Cubic LiAu4Sn from first principles

LiAu4Sn was derived from CaAu4Sn (F-43m) by replacing Ca by Li.

Structure relaxed by r2SCAN in the program VASP. Relaxed separately: PBEsol (VASP) and the machine-learned potential PET-OMat-S.

Computing times, on virtual CPUs of a shared AMD EPYC server
Method | k-points | One run
r2SCAN (VASP) | 9×9×9 | not given
r2SCAN (GPAW) | 9×9×9 | 2.7 min on 2 CPUs
PBEsol (VASP) | 9×9×9 | not given
MS0 (VASP) | 9×9×9 | not given
PET-OMat-S | n/a | under 1 s on 1 CPU
One run is the wall time to compute the 6-atom cell from scratch, at fixed geometry with those k-points, plus any analysis of its bands, orbitals and charges, which differs between methods.

A machine-learned potential finds that this structure, once disturbed, distorts and gains at least 57 meV per atom. The density of states is a broadened average over interpolated bands, and can be 20% or more from the value at the Fermi level itself.

Property | Method and value
Formation energy (eV/atom) | r2SCAN gives −0.143, PBEsol gives −0.173, PET-OMat-S gives −0.201
Volume per atom (Å³) | r2SCAN gives 19.74, PBEsol gives 19.22, PET-OMat-S gives 20.26
Bulk modulus (GPa) | PET-OMat-S gives 89
Density of states at E_F (states/eV per atom) | r2SCAN gives 0.55, PBEsol gives 0.57

It has no band gap in r2SCAN, and the states at the Fermi level are mainly Au d and Sn p.

At 0 K, PET-OMat-S finds it unstable, with imaginary vibration at the zone centre (down to 43i cm⁻¹).

The crystal is cubic (F-43m). Its primitive cell in POSCAR format:
LiAu4Sn
1.0
0 3.8981 3.8981
3.8981 0 3.8981
3.8981 3.8981 0
Li Sn Au
1 1 4
Direct
0 0 0
0.75 0.75 0.75
0.3747 0.876 0.3747
0.3747 0.3747 0.876
0.3747 0.3747 0.3747
0.876 0.3747 0.3747